PbSnMgTe3 (C2/m)

PbSnMgTe3 was modelled from PbSnHgTe3 (Imm2; itself made from PbTe by substitution) by replacing Hg by Mg, then rearranging the Mg and Pb atoms into a pattern of space group C2.

Method
The geometry is from HSE06 (VASP, 450 eV cutoff) under symmetry constraints. Values from r2SCAN (VASP) and the machine-learned potential MACE-MPA-0 follow a separate relaxation.

Computing times, on virtual CPUs of a shared Intel Xeon server
Method | k-points | One run
HSE06 (VASP) | 2×2×2 | 4.6 min on 6 CPUs
r2SCAN (VASP) | 4×4×3 | 5 min on 2 CPUs
mBJ (VASP) | 4×4×3 | 21 min on 1 CPU
M11 (VASP) | 2×2×2 | 5.6 min on 8 CPUs
MACE-MPA-0 | n/a | under 1 s on 1 CPU
One run is the wall time to compute the 12-atom cell from scratch, at fixed geometry with those k-points, plus any analysis of its bands, orbitals and charges, which differs between methods. Semilocal runs correct the energies, forces and stresses of HSE06 (VASP) for a coarse k-mesh, and a single run's time leaves them out.

Spin-orbit coupling is left out of the properties listed below, though the crystal holds Pb and Te. Optical values are for the mean permittivity over polarisations, from direct transitions, broadened by 0.1 eV or more, and lack excitons, local fields and phonons. They have a k-mesh of their own (6×6×4), which can leave them a few per cent off. For HSE06 they come from its own bands, often on a coarser mesh. The onset of absorption is not the band gap. In tests on known crystals, it was typically 23% too low in PBEsol and 8% too low in r2SCAN, but 9% too high with the hybrid HSE06. The HSE06 k-mesh is coarse, which can put its gap about 0.1 eV off.

Structure
The crystal is monoclinic (C2/m). Its primitive cell in extended XYZ format, in Å:
12
Lattice="3.1324 6.6437 2.2226 -3.1324 6.6437 -2.2226 -6.2795 0 4.4663" pbc="T T T"
Sn -3.136 4.429 0.005
Sn -3.143 4.429 4.461
Te -0.132 0.06 0.071
Te -3.008 6.704 2.162
Te -3.144 11.073 2.022
Te 0.004 4.429 0.211
Te -0.132 8.798 0.071
Te -3.008 2.154 2.162
Mg -3.136 8.844 0.005
Mg -0.004 6.658 2.228
Pb -3.143 8.899 4.461
Pb -6.276 6.603 2.238

Properties
Property | HSE06 | r2SCAN | MACE-MPA-0
Band gap (eV) | 0.79 | 0.66 | n/a
Formation energy (eV/atom) | −0.550 | −0.564 | −0.511
Volume per atom (Å³) | 30.95 | 31.25 | 31.63
Onset of strong absorption (10 per μm), in eV | 1.57 | 1.32 | n/a

In HSE06 the gap is indirect; the valence edge is mainly Te p and Sn s. M11 typically makes a semiconductor's gap 4.2 eV too wide. The hybrid M11 in the program VASP disagrees on the band gap, giving 4.82 eV. PBEsol in the program VASP disagrees on the band gap, giving 0.34 eV.

Stability
At 0 K, MACE-MPA-0 finds no imaginary vibration at the zone centre.